Relaxed structures: Al2SiO5

In Al2SiO5, one Si atom in 4 was replaced by Fe, Sn or Bi. All runs used one cell of 32 atoms, in which the atoms and the lattice relaxed.

Al2SiO5 (Pnma), relaxed in N12 (VASP):
{"group": "Pnma", "cell": {"a": 7.627, "b": 5.731, "c": 7.447}, "sites": [["Al", "4a", 0, 0, 0], ["Al", "4c", 0.155, 0.25, 0.3573], ["O", "4c", 0.0012, 0.25, 0.5216], ["O", "4c", 0.0661, 0.25, 0.143], ["O", "4c", 0.0898, 0.75, 0.1408], ["O", "8d", 0.2236, 0.0141, 0.8752], ["Si", "4c", 0.1594, 0.75, 0.3472]]}

Al2SiO5 (Pnma), relaxed in r2SCAN+rVV10 (our DFT code):
{"group": "Pnma", "cell": {"a": 7.653, "b": 5.763, "c": 7.483}, "sites": [["Al", "4a", 0, 0, 0], ["Al", "4c", 0.1556, 0.25, 0.3578], ["O", "4c", 0.0024, 0.25, 0.5241], ["O", "4c", 0.0672, 0.25, 0.1432], ["O", "4c", 0.0919, 0.75, 0.1389], ["O", "8d", 0.2218, 0.0144, 0.8736], ["Si", "4c", 0.1602, 0.75, 0.3459]]}

Al2SiO5 (Pnma), relaxed in HSEsol (our DFT code):
{"group": "Pnma", "cell": {"a": 7.631, "b": 5.741, "c": 7.457}, "sites": [["Al", "4a", 0, 0, 0], ["Al", "4c", 0.1556, 0.25, 0.3578], ["O", "4c", 0.002, 0.25, 0.5235], ["O", "4c", 0.0668, 0.25, 0.1431], ["O", "4c", 0.0915, 0.75, 0.1393], ["O", "8d", 0.2221, 0.0143, 0.8742], ["Si", "4c", 0.1602, 0.75, 0.3463]]}

Fe substituting for Si in Al2SiO5 (Pnma), 1 in 4, spin-polarized, relaxed in HSE06 (our DFT code):
32
Lattice="0 5.8051 0 -0.0707 0 7.5242 7.7478 0 -0.0726" pbc="T T T"
Al 7.733 2.919 -0.046
Al 7.733 5.789 -0.046
O 3.889 4.354 0.083
O 6.003 2.987 0.919
O 6.003 5.721 0.919
Al 5.12 1.451 1.044
O 0.476 1.451 1.09
O 0.597 4.354 1.14
Si 5.102 4.354 1.088
O 4.331 1.451 2.587
O 4.531 4.354 2.628
Al 1.169 1.451 2.695
Si 1.194 4.354 2.655
O 2.106 2.987 2.81
O 2.106 5.721 2.81
Al 3.863 2.916 3.683
O 0.022 4.354 3.713
Al 3.863 5.791 3.683
O 0.004 1.451 3.954
O 5.593 0.088 4.591
O 5.593 2.814 4.591
O 3.203 1.451 4.69
Si 6.491 1.451 4.84
O 3.349 4.354 4.788
Al 6.508 4.354 4.794
Fe 2.555 1.451 6.32
O 6.973 1.451 6.406
Al 2.613 4.354 6.388
O 7.066 4.354 6.441
O 1.575 2.941 6.627
O 1.575 5.767 6.627
O 3.965 1.451 7.194

Fe substituting for Si in Al2SiO5 (Pnma), 1 in 4, spin-polarized, relaxed in PBEsol (our DFT code):
32
Lattice="0 5.8215 0 -0.0716 0 7.5431 7.7559 0 -0.0735" pbc="T T T"
Al 7.737 2.924 -0.04
Al 7.737 5.808 -0.04
O 3.881 4.366 0.094
O 6.02 2.996 0.925
O 6.02 5.737 0.925
Al 5.124 1.455 1.033
O 0.477 1.455 1.1
O 0.605 4.366 1.133
Si 5.109 4.366 1.093
O 4.344 1.455 2.591
O 4.55 4.366 2.646
Al 1.179 1.455 2.71
Si 1.202 4.366 2.657
O 2.123 2.996 2.806
O 2.123 5.737 2.806
Al 3.868 2.924 3.69
O 0.022 4.366 3.719
Al 3.868 5.809 3.69
O 0.02 1.455 3.987
O 5.59 0.089 4.608
O 5.59 2.822 4.608
O 3.194 1.455 4.683
O 3.349 4.366 4.795
Al 6.509 4.366 4.802
Si 6.496 1.455 4.861
Fe 2.545 1.455 6.318
O 6.964 1.455 6.44
Al 2.613 4.366 6.399
O 7.068 4.366 6.458
O 1.562 2.947 6.636
O 1.562 5.785 6.636
O 3.969 1.455 7.2

Fe substituting for Si in Al2SiO5 (Pnma), 1 in 4, spin-polarized, relaxed in r2SCAN (our DFT code):
32
Lattice="0 5.808 0 -0.0715 0 7.5284 7.7379 0 -0.0735" pbc="T T T"
Al 7.72 2.919 -0.043
Al 7.72 5.793 -0.043
O 3.879 4.356 0.091
O 6.002 2.99 0.923
O 6.002 5.722 0.923
Al 5.116 1.452 1.04
O 0.48 1.452 1.095
O 0.598 4.356 1.136
Si 5.097 4.356 1.094
O 4.332 1.452 2.585
O 4.532 4.356 2.635
Al 1.174 1.452 2.701
Si 1.194 4.356 2.652
O 2.109 2.991 2.805
O 2.109 5.721 2.805
Al 3.857 2.917 3.684
O 0.02 4.356 3.711
Al 3.857 5.795 3.684
O 0.011 1.452 3.967
O 5.581 0.09 4.595
O 5.581 2.814 4.595
O 3.188 1.452 4.675
Si 6.481 1.452 4.847
O 3.341 4.356 4.791
Al 6.495 4.356 4.794
Fe 2.545 1.452 6.316
O 6.957 1.452 6.416
Al 2.61 4.356 6.391
O 7.05 4.356 6.442
O 1.562 2.946 6.627
O 1.562 5.766 6.627
O 3.972 1.452 7.189

Fe substituting for Si in Al2SiO5 (Pnma), 1 in 4, spin-polarized, relaxed in N12 (VASP):
32
Lattice="0 5.7705 0 -0.0719 0 7.4782 7.6911 0 -0.0739" pbc="T T T"
Al 7.674 2.901 -0.043
Al 7.674 5.755 -0.043
O 3.865 4.328 0.074
O 5.959 2.971 0.907
O 5.959 5.685 0.907
Al 5.094 1.443 1.038
O 0.469 1.443 1.088
O 0.587 4.328 1.137
Si 5.064 4.328 1.078
O 4.311 1.443 2.571
Si 1.187 4.328 2.64
O 4.496 4.328 2.608
Al 1.167 1.443 2.68
O 2.092 2.969 2.792
O 2.092 5.687 2.792
Al 3.837 2.9 3.659
O 0.024 4.328 3.692
Al 3.837 5.756 3.659
O 0.005 1.443 3.927
O 5.556 0.086 4.558
O 3.189 1.443 4.649
O 5.556 2.799 4.558
Si 6.445 1.443 4.808
O 3.325 4.328 4.754
Al 6.46 4.328 4.761
Fe 2.516 1.443 6.27
Al 2.599 4.328 6.343
O 6.918 1.443 6.366
O 7.012 4.328 6.399
O 1.549 2.937 6.587
O 1.549 5.719 6.587
O 3.912 1.443 7.185

Fe substituting for Si in Al2SiO5 (Pnma), 1 in 4, spin-polarized, relaxed in r2SCAN+rVV10 (our DFT code):
32
Lattice="0 5.8028 0 -0.0719 0 7.5092 7.7153 0 -0.0739" pbc="T T T"
Al 7.695 2.916 -0.042
Al 7.695 5.788 -0.042
O 3.869 4.352 0.093
O 5.992 2.986 0.928
O 5.992 5.718 0.928
Al 5.103 1.451 1.032
O 0.485 1.451 1.092
O 0.599 4.352 1.13
Si 5.088 4.352 1.093
O 4.316 1.451 2.574
Si 1.193 4.352 2.644
O 4.524 4.352 2.633
Al 1.176 1.451 2.696
O 2.109 2.989 2.793
O 2.109 5.716 2.793
Al 3.845 2.915 3.673
O 0.017 4.352 3.702
Al 3.845 5.79 3.673
O 0.017 1.451 3.965
O 5.559 0.091 4.585
O 5.559 2.81 4.585
O 3.169 1.451 4.659
Si 6.459 1.451 4.838
O 3.329 4.352 4.778
Al 6.468 4.352 4.781
Fe 2.532 1.451 6.299
O 6.93 1.451 6.406
Al 2.599 4.352 6.374
O 7.019 4.352 6.428
O 1.551 2.944 6.605
O 1.551 5.76 6.605
O 3.972 1.451 7.154

Fe substituting for Si in Al2SiO5 (Pnma), 1 in 4, spin-polarized, relaxed in HSEsol (our DFT code):
32
Lattice="0 5.7814 0 -0.0714 0 7.4789 7.6899 0 -0.0734" pbc="T T T"
Al 7.672 2.906 -0.044
Al 7.672 5.766 -0.044
O 3.857 4.336 0.087
O 5.968 2.974 0.917
O 5.968 5.698 0.917
Al 5.085 1.445 1.027
O 0.479 1.445 1.087
O 0.598 4.336 1.127
Si 5.071 4.336 1.083
O 4.299 1.445 2.566
Si 1.19 4.336 2.637
O 4.507 4.336 2.619
Al 1.171 1.445 2.684
O 2.1 2.976 2.79
O 2.1 5.696 2.79
Al 3.834 2.905 3.658
O 0.019 4.336 3.689
Al 3.834 5.767 3.658
O 0.014 1.445 3.944
O 5.542 0.09 4.563
O 5.542 2.801 4.563
O 3.168 1.445 4.656
Si 6.438 1.445 4.815
O 3.32 4.336 4.758
Al 6.448 4.336 4.763
Fe 2.527 1.445 6.274
Al 2.586 4.336 6.349
O 6.908 1.445 6.378
O 7.001 4.336 6.403
O 1.553 2.926 6.581
O 1.553 5.746 6.581
O 3.939 1.445 7.133

Sn substituting for Si in Al2SiO5 (Pnma), 1 in 4, relaxed in HSE06 (our DFT code):
32
Lattice="0 5.8675 0 -0.0699 0 7.5569 7.7574 0 -0.0717" pbc="T T T"
Al 7.697 2.977 -0.035
Al 7.697 5.824 -0.035
O 3.94 4.401 0.055
O 0.55 1.467 1.043
O 6.056 3.033 0.985
O 6.056 5.768 0.985
Al 5.199 1.467 1.109
O 0.576 4.401 1.149
Si 5.131 4.401 1.102
O 4.37 1.467 2.617
O 4.519 4.401 2.629
Al 1.193 1.467 2.702
Si 1.175 4.401 2.664
O 2.094 3.033 2.792
O 2.094 5.768 2.792
Al 3.854 0.001 3.679
Al 3.854 2.932 3.679
O 0.025 4.401 3.753
O -0.012 1.467 3.934
O 5.6 0.095 4.61
O 3.133 1.467 4.612
O 5.6 2.839 4.61
Si 6.495 1.467 4.85
O 3.358 4.401 4.797
Al 6.494 4.401 4.82
Sn 2.5 1.467 6.437
O 7.022 1.467 6.413
Al 2.651 4.401 6.403
O 6.995 4.401 6.492
O 1.509 3.085 6.627
O 1.509 5.716 6.627
O 4.139 1.467 7.308

Sn substituting for Si in Al2SiO5 (Pnma), 1 in 4, relaxed in PBEsol (our DFT code):
32
Lattice="0 5.8929 0 -0.078 0 7.5559 7.7611 0 -0.0799" pbc="T T T"
Al 7.701 2.988 -0.042
Al 7.701 5.852 -0.042
O 3.939 4.42 0.065
O 0.576 1.473 1.039
O 6.074 3.042 0.999
O 6.074 5.798 0.999
Al 5.203 1.473 1.1
O 0.582 4.42 1.136
Si 5.146 4.42 1.107
O 4.351 1.473 2.604
O 4.535 4.42 2.642
Al 1.212 1.473 2.716
Si 1.171 4.42 2.662
O 2.104 3.053 2.784
O 2.104 5.787 2.784
Al 3.846 0.001 3.678
Al 3.846 2.945 3.678
O 0.011 4.42 3.752
O -0.018 1.473 3.934
O 5.58 0.099 4.607
O 3.093 1.473 4.596
O 5.58 2.847 4.607
Si 6.486 1.473 4.846
O 3.357 4.42 4.792
Al 6.472 4.42 4.808
O 7.012 1.473 6.419
Al 2.647 4.42 6.398
Sn 2.49 1.473 6.452
O 6.971 4.42 6.489
O 1.486 3.106 6.605
O 1.486 5.734 6.605
O 4.19 1.473 7.239

Sn substituting for Si in Al2SiO5 (Pnma), 1 in 4, relaxed in r2SCAN (our DFT code):
32
Lattice="0 5.8735 0 -0.0733 0 7.5489 7.7493 0 -0.0752" pbc="T T T"
Al 7.688 2.98 -0.04
Al 7.688 5.83 -0.04
O 3.933 4.405 0.063
O 0.564 1.468 1.039
O 6.057 3.036 0.991
O 6.057 5.775 0.991
Al 5.199 1.468 1.107
O 0.58 4.405 1.142
Si 5.131 4.405 1.107
O 4.357 1.468 2.607
O 4.52 4.405 2.633
Al 1.2 1.468 2.704
Si 1.173 4.405 2.658
O 2.096 3.039 2.787
O 2.096 5.771 2.787
Al 3.844 0.002 3.676
Al 3.844 2.935 3.676
O 0.018 4.405 3.745
O -0.016 1.468 3.929
O 5.584 0.097 4.603
O 3.114 1.468 4.604
O 5.584 2.84 4.603
Si 6.482 1.468 4.843
O 3.351 4.405 4.793
Al 6.475 4.405 4.808
Sn 2.494 1.468 6.442
O 7.007 1.468 6.408
Al 2.644 4.405 6.395
O 6.973 4.405 6.481
O 1.494 3.093 6.609
O 1.494 5.717 6.609
O 4.166 1.468 7.268

Sn substituting for Si in Al2SiO5 (Pnma), 1 in 4, relaxed in N12 (VASP):
32
Lattice="0 5.8395 0 -0.0716 0 7.5048 7.6935 0 -0.0736" pbc="T T T"
Al 7.635 2.964 -0.036
O 3.913 4.38 0.048
Al 7.635 5.795 -0.036
O 0.55 1.46 1.038
O 6.008 3.018 0.976
O 6.008 5.741 0.976
Al 5.168 1.46 1.102
O 0.568 4.38 1.144
Si 5.093 4.38 1.091
O 4.334 1.46 2.594
O 4.482 4.38 2.607
Al 1.189 1.46 2.689
Si 1.158 4.38 2.65
O 2.072 3.021 2.778
O 2.072 5.738 2.778
Al 3.82 0 3.649
Al 3.82 2.919 3.649
O 0.014 4.38 3.73
O -0.019 1.46 3.902
O 5.55 0.095 4.575
O 3.101 1.46 4.569
O 5.55 2.825 4.575
Si 6.437 1.46 4.815
O 3.33 4.38 4.761
Al 6.427 4.38 4.787
Sn 2.477 1.46 6.397
O 6.965 1.46 6.368
Al 2.631 4.38 6.355
O 6.929 4.38 6.446
O 1.49 3.08 6.584
O 1.49 5.679 6.584
O 4.123 1.46 7.248

Sn substituting for Si in Al2SiO5 (Pnma), 1 in 4, relaxed in r2SCAN+rVV10 (our DFT code):
32
Lattice="0 5.8706 0 -0.0762 0 7.5236 7.7211 0 -0.0782" pbc="T T T"
Al 7.661 2.979 -0.044
Al 7.661 5.827 -0.044
O 3.915 4.403 0.069
O 0.58 1.468 1.031
O 6.044 3.033 0.996
O 6.044 5.773 0.996
Al 5.184 1.468 1.1
O 0.584 4.403 1.131
Si 5.119 4.403 1.107
O 4.335 1.468 2.593
Si 1.169 4.403 2.648
O 4.511 4.403 2.632
Al 1.207 1.468 2.699
O 2.094 3.041 2.772
O 2.094 5.765 2.772
Al 3.826 0.002 3.665
Al 3.826 2.933 3.665
O 0.012 4.403 3.732
O -0.017 1.468 3.915
O 5.553 0.099 4.587
O 3.084 1.468 4.585
O 5.553 2.836 4.587
Si 6.452 1.468 4.826
O 3.336 4.403 4.777
Al 6.438 4.403 4.787
Sn 2.476 1.468 6.428
O 6.975 1.468 6.39
Al 2.628 4.403 6.373
O 6.93 4.403 6.459
O 1.477 3.093 6.574
O 1.477 5.713 6.574
O 4.166 1.468 7.222

Sn substituting for Si in Al2SiO5 (Pnma), 1 in 4, relaxed in HSEsol (our DFT code):
32
Lattice="0 5.8472 0 -0.0744 0 7.5063 7.6939 0 -0.0764" pbc="T T T"
Al 7.634 2.966 -0.04
Al 7.634 5.804 -0.04
O 3.905 4.385 0.059
O 0.566 1.462 1.032
O 6.017 3.02 0.984
O 6.017 5.75 0.984
Al 5.162 1.462 1.096
O 0.578 4.385 1.133
Si 5.099 4.385 1.097
O 4.33 1.462 2.594
Si 1.166 4.385 2.644
O 4.493 4.385 2.619
Al 1.2 1.462 2.691
O 2.086 3.027 2.769
O 2.086 5.744 2.769
Al 3.818 0.001 3.652
Al 3.818 2.922 3.652
O 0.016 4.385 3.727
O -0.012 1.462 3.91
O 5.539 0.098 4.578
O 3.083 1.462 4.572
O 5.539 2.826 4.578
Si 6.433 1.462 4.816
O 3.326 4.385 4.762
Al 6.421 4.385 4.781
Sn 2.464 1.462 6.395
O 6.955 1.462 6.375
Al 2.621 4.385 6.357
O 6.916 4.385 6.447
O 1.481 3.077 6.57
O 1.481 5.694 6.57
O 4.114 1.462 7.236

Bi substituting for Si in Al2SiO5 (Pnma), 1 in 4, spin-polarized, relaxed in HSE06 (our DFT code):
32
Lattice="0 5.8726 0 -0.068 0 7.4234 7.8767 0 -0.0695" pbc="T T T"
O 3.991 4.404 0.029
O 0.553 1.468 1.012
O 6.188 3.07 1.032
O 6.188 5.739 1.032
O 0.621 4.404 1.098
Si 5.207 4.404 1.088
Al 5.424 1.468 1.16
O 4.347 1.468 2.518
Si 1.177 4.404 2.628
O 4.532 4.404 2.579
Al 1.171 1.468 2.687
O 2.087 3.026 2.777
O 2.087 5.783 2.777
Al 3.865 0.013 3.65
O 7.734 1.468 3.704
Al 3.865 2.923 3.65
O -0.007 4.404 3.675
O 5.65 0.093 4.503
O 5.65 2.843 4.503
O 3.188 1.468 4.656
O 3.403 4.404 4.707
Al 6.545 4.404 4.695
Si 6.538 1.468 4.752
O 7.145 1.468 6.281
Al 2.635 4.404 6.258
O 1.486 3.094 6.414
O 7.071 4.404 6.362
O 1.486 5.714 6.414
Bi 2.709 1.468 6.697
O 4.706 1.468 6.973
Al 7.752 2.986 7.352
Al 7.752 5.823 7.352

Bi substituting for Si in Al2SiO5 (Pnma), 1 in 4, spin-polarized, relaxed in PBEsol (our DFT code):
32
Lattice="0 5.9022 0 -0.0741 0 7.4242 7.8725 0 -0.076" pbc="T T T"
Al 7.816 3.002 -0.073
Al 7.816 5.851 -0.073
O 3.986 4.427 0.033
O 0.576 1.476 1.016
O 6.202 3.084 1.041
O 6.202 5.769 1.041
Al 5.425 1.476 1.147
O 0.631 4.427 1.087
Si 5.216 4.427 1.087
O 4.337 1.476 2.506
Si 1.18 4.427 2.628
O 4.546 4.427 2.589
Al 1.194 1.476 2.706
O 2.1 3.047 2.768
O 2.1 5.807 2.768
Al 3.859 0.013 3.647
Al 3.859 2.938 3.647
O 7.735 1.476 3.71
O -0.013 4.427 3.675
O 5.63 0.097 4.501
O 5.63 2.855 4.501
O 3.156 1.476 4.634
O 3.399 4.427 4.705
Al 6.52 4.427 4.684
Si 6.524 1.476 4.752
O 7.124 1.476 6.296
Al 2.621 4.427 6.257
O 1.454 3.116 6.389
O 7.041 4.427 6.362
O 1.454 5.737 6.389
Bi 2.692 1.476 6.706
O 4.711 1.476 6.947

Bi substituting for Si in Al2SiO5 (Pnma), 1 in 4, spin-polarized, relaxed in r2SCAN (our DFT code):
32
Lattice="0 5.8765 0 -0.0716 0 7.4124 7.8757 0 -0.0733" pbc="T T T"
O 3.988 4.407 0.03
O 0.558 1.469 1.014
O 6.195 3.074 1.035
O 6.195 5.741 1.035
O 0.628 4.407 1.09
Si 5.209 4.407 1.088
Al 5.432 1.469 1.156
O 4.343 1.469 2.505
Si 1.179 4.407 2.622
O 4.534 4.407 2.578
Al 1.178 1.469 2.69
O 2.091 3.029 2.77
O 2.091 5.785 2.77
Al 3.86 0.013 3.646
Al 3.86 2.925 3.646
O 7.732 1.469 3.698
O -0.011 4.407 3.665
O 5.641 0.094 4.491
O 5.641 2.844 4.491
O 3.18 1.469 4.648
Si 6.53 1.469 4.742
O 3.398 4.407 4.701
Al 6.534 4.407 4.679
Al 2.623 4.407 6.247
O 7.134 1.469 6.273
O 7.058 4.407 6.347
O 1.469 3.097 6.39
O 1.469 5.718 6.39
Bi 2.709 1.469 6.709
O 4.724 1.469 6.947
Al 7.748 2.988 7.336
Al 7.748 5.826 7.336

Bi substituting for Si in Al2SiO5 (Pnma), 1 in 4, spin-polarized, relaxed in N12 (VASP):
32
Lattice="0 5.8493 0 -0.0721 0 7.374 7.8105 0 -0.074" pbc="T T T"
Al 7.754 2.978 -0.071
Al 7.754 5.796 -0.071
O 3.958 4.387 0.02
O 0.55 1.462 1.015
O 6.137 3.061 1.02
O 6.137 5.713 1.02
O 0.608 4.387 1.098
Si 5.165 4.387 1.073
Al 5.399 1.462 1.15
O 4.315 1.462 2.488
Si 1.162 4.387 2.616
O 4.492 4.387 2.554
Al 1.171 1.462 2.681
O 2.066 3.017 2.76
O 2.066 5.757 2.76
Al 3.83 0.012 3.616
Al 3.83 2.913 3.616
O 7.672 1.462 3.682
O -0.014 4.387 3.656
O 5.6 0.094 4.464
O 5.6 2.831 4.464
O 3.158 1.462 4.602
Si 6.477 1.462 4.718
O 3.372 4.387 4.669
Al 6.476 4.387 4.659
O 7.079 1.462 6.241
Al 2.607 4.387 6.208
O 6.998 4.387 6.316
O 1.454 3.098 6.376
O 1.454 5.676 6.376
Bi 2.684 1.462 6.657
O 4.687 1.462 6.922

Bi substituting for Si in Al2SiO5 (Pnma), 1 in 4, spin-polarized, relaxed in r2SCAN+rVV10 (our DFT code):
32
Lattice="0 5.8698 0 -0.0746 0 7.383 7.8529 0 -0.0764" pbc="T T T"
O 3.974 4.402 0.031
O 0.568 1.467 1.009
O 6.187 3.07 1.035
O 6.187 5.735 1.035
O 0.635 4.402 1.077
Si 5.2 4.402 1.083
Al 5.423 1.467 1.151
O 4.325 1.467 2.49
Si 1.178 4.402 2.61
O 4.527 4.402 2.572
Al 1.183 1.467 2.686
O 2.091 3.027 2.756
O 2.091 5.778 2.756
Al 3.845 0.014 3.633
Al 3.845 2.921 3.633
O -0.015 4.402 3.648
O 7.706 1.467 3.677
O 5.615 0.096 4.472
O 5.615 2.839 4.472
O 3.158 1.467 4.631
Si 6.504 1.467 4.721
O 3.385 4.402 4.682
Al 6.503 4.402 4.652
Al 2.605 4.402 6.221
O 7.107 1.467 6.251
O 1.455 3.088 6.35
O 7.024 4.402 6.319
O 1.455 5.717 6.35
Bi 2.695 1.467 6.696
O 4.715 1.467 6.91
Al 7.723 2.985 7.302
Al 7.723 5.82 7.302

Bi substituting for Si in Al2SiO5 (Pnma), 1 in 4, spin-polarized, relaxed in HSEsol (our DFT code):
32
Lattice="0 5.8496 0 -0.07 0 7.366 7.8164 0 -0.0717" pbc="T T T"
O 3.959 4.387 0.03
O 0.566 1.462 1.003
O 6.154 3.057 1.027
O 6.154 5.717 1.027
Al 5.393 1.462 1.148
O 0.628 4.387 1.079
Si 5.177 4.387 1.079
O 4.311 1.462 2.494
Si 1.173 4.387 2.607
O 4.508 4.387 2.565
Al 1.176 1.462 2.675
O 2.081 3.016 2.754
O 2.081 5.758 2.754
Al 3.832 0.013 3.623
Al 3.832 2.911 3.623
O -0.015 4.387 3.642
O 7.669 1.462 3.671
O 5.591 0.095 4.469
O 5.591 2.83 4.469
O 3.146 1.462 4.621
Si 6.477 1.462 4.717
O 3.373 4.387 4.669
Al 6.476 4.387 4.651
O 7.084 1.462 6.239
Al 2.604 4.387 6.209
O 7.002 4.387 6.311
O 1.464 3.077 6.35
O 1.464 5.697 6.35
Bi 2.681 1.462 6.658
O 4.676 1.462 6.906
Al 7.691 2.974 7.291
Al 7.691 5.8 7.291
